Triclinic SrCaMoO5 from first principles

SrCaMoO5 was derived from Ca2WO5 (C2) by replacing 50% of the Ca by Sr in an ordered pattern, then replacing W by Mo.

How was it computed?
We optimised the atoms and lattice with plane-wave r2SCAN in VASP. For comparison we relaxed it with the hybrid HSE06 (VASP), PBEsol (VASP) and the machine-learned potential PET-OMat-S.

Computing times, on virtual CPUs of a shared AMD EPYC server
Method | k-points | One run
r2SCAN (VASP) | 6×6×5 | not given
r2SCAN (GPAW) | 6×6×5 | 15 min on 8 CPUs
PBEsol (VASP) | 6×6×5 | not given
LMBJ (VASP) | 6×6×5 | not given
HSE06 (VASP) | 4×4×3 | not given
PET-OMat-S | n/a | under 1 s on 1 CPU
One run is the wall time to compute the 8-atom cell from scratch, at fixed geometry with those k-points, plus any analysis of its bands, orbitals and charges, which differs between methods. Semilocal runs correct the energies, forces and stresses of HSE06 (VASP) for a coarse k-mesh, and a single run's time leaves them out.

The HSE06 k-mesh is coarse, which can put its gap about 0.05 eV off.

Where are the atoms?
The crystal is triclinic (P1). Its primitive cell in extended XYZ format, in Å:
8
Lattice="5.2882 -2.3098 -0.0392 5.249 2.2053 0.0053 -3.5692 0.0964 5.4582" pbc="T T T"
O 5.357 -0.213 0.022
O 4.524 2.045 1.659
O 7.545 -0.107 3.706
O 1.75 0 0.714
O 5.18 0.098 4.802
Sr -0.472 0.155 3.997
Ca 7.521 -0.042 1.347
Mo 5.304 -1.987 -0.025

Sr has 6 O at 2.38 to 2.72 Å; Ca has 6 O at 2.32 to 2.54 Å; Mo has 5 O at 1.78 to 1.92 Å.

What does the calculation predict?
Property | r2SCAN | HSE06 | PBEsol | PET-OMat-S
Band gap (eV) | 3.24 | 4.43 | 2.92 | n/a
Formation energy (eV/atom) | −2.812 | −2.626 | −2.665 | n/a
Volume per atom (Å³) | 16.19 | 16.29 | 15.90 | 16.64
Bulk modulus (GPa) | n/a | n/a | n/a | 60
Harmonic-mean electron mass (m_e) | 4.038 | n/a | 3.894 | n/a

In r2SCAN the gap is nearly direct; the valence edge is mainly O p; the conduction edge is mainly Mo d.

What is known of its stability?
At 0 K, PET-OMat-S finds no imaginary vibration in a supercell of 64 atoms.